Relaxed structures: Ga4Se3S

A uniaxial stress strained Ga4Se3S along [1-100]. Positive strain is tensile. The atoms and the rest of the lattice relaxed, so that the only stress is the imposed one.

Ga4Se3S (P3m1), -1% uniaxial strain along [1-100], relaxed in PBE+D3(BJ) (GPAW):
{"group": "Cm", "cell": {"a": 6.408, "b": 3.747, "c": 15.789, "beta": 90.01}, "sites": [["Ga", "2a", 0.0018, 0, 0.9202], ["Ga", "2a", 0.0018, 0, 0.0753], ["Ga", "2a", 0.166, 0.5, 0.5825], ["Ga", "2a", 0.1665, 0.5, 0.4271], ["S", "2a", 0.3315, 0, 0.6485], ["Se", "2a", 0.167, 0.5, 0.8438], ["Se", "2a", 0.1671, 0.5, 0.1521], ["Se", "2a", 0.3316, 0, 0.3505]]}

Ga4Se3S (P3m1), +1% uniaxial strain along [1-100], relaxed in PBE+D3(BJ) (GPAW):
{"group": "Cm", "cell": {"a": 6.538, "b": 3.729, "c": 15.71, "beta": 90.01}, "sites": [["Ga", "2a", 0.0017, 0, 0.9198], ["Ga", "2a", 0.0017, 0, 0.0757], ["Ga", "2a", 0.3326, 0, 0.583], ["Ga", "2a", 0.3332, 0, 0.4267], ["S", "2a", 0.165, 0.5, 0.6484], ["Se", "2a", 0.1651, 0.5, 0.3506], ["Se", "2a", 0.3337, 0, 0.8438], ["Se", "2a", 0.3338, 0, 0.152]]}

Ga4Se3S (P3m1), +2% uniaxial strain along [1-100], relaxed in PBE+D3(BJ) (GPAW):
{"group": "Cm", "cell": {"a": 6.602, "b": 3.722, "c": 15.666, "beta": 90.01}, "sites": [["Ga", "2a", 0.0032, 0, 0.9195], ["Ga", "2a", 0.0033, 0, 0.0759], ["Ga", "2a", 0.3319, 0, 0.5832], ["Ga", "2a", 0.333, 0, 0.4265], ["S", "2a", 0.1633, 0.5, 0.6484], ["Se", "2a", 0.1636, 0.5, 0.3507], ["Se", "2a", 0.334, 0, 0.8438], ["Se", "2a", 0.3342, 0, 0.1519]]}

Ga4Se3S (P3m1), +2% uniaxial strain along [1-100], other dimensions held, relaxed in PBE+D3(BJ) (GPAW):
{"group": "Cm", "cell": {"a": 6.602, "b": 3.737, "c": 15.754, "beta": 90.0}, "sites": [["Ga", "2a", 0.0026, 0, 0.0756], ["Ga", "2a", 0.0026, 0, 0.9199], ["Ga", "2a", 0.3322, 0, 0.5828], ["Ga", "2a", 0.3332, 0, 0.4268], ["S", "2a", 0.164, 0.5, 0.6475], ["Se", "2a", 0.1643, 0.5, 0.3515], ["Se", "2a", 0.3339, 0, 0.8447], ["Se", "2a", 0.3339, 0, 0.1511]]}
